Relaxed structures: BaCu2O3

In BaCu2O3, every Ba atom was replaced by Ca, Co or Cd. Each began in the structure of BaCu2O3, and the atoms and the lattice relaxed within its symmetry.

BaCu2O3 (Cmmm), relaxed in PBEsol (VASP):
{"group": "Cmmm", "cell": {"a": 3.965, "b": 11.518, "c": 3.848}, "sites": [["Ba", "2a", 0, 0, 0], ["Cu", "4j", 0, 0.3364, 0.5], ["O", "2c", 0, 0.5, 0.5], ["O", "4j", 0, 0.1739, 0.5]]}

CaCu2O3 (Cmmm), relaxed in PBEsol (VASP):
{"group": "Cmmm", "cell": {"a": 3.869, "b": 11.317, "c": 3.222}, "sites": [["Ca", "2a", 0, 0, 0], ["Cu", "4j", 0, 0.3337, 0.5], ["O", "2c", 0, 0.5, 0.5], ["O", "4j", 0, 0.165, 0.5]]}

CdCu2O3 (Cmmm), unstable to distortion according to a learned potential, relaxed in PBEsol (VASP):
{"group": "Cmmm", "cell": {"a": 3.863, "b": 11.362, "c": 3.162}, "sites": [["Cd", "2a", 0, 0, 0], ["Cu", "4j", 0, 0.3341, 0.5], ["O", "2c", 0, 0.5, 0.5], ["O", "4j", 0, 0.1656, 0.5]]}
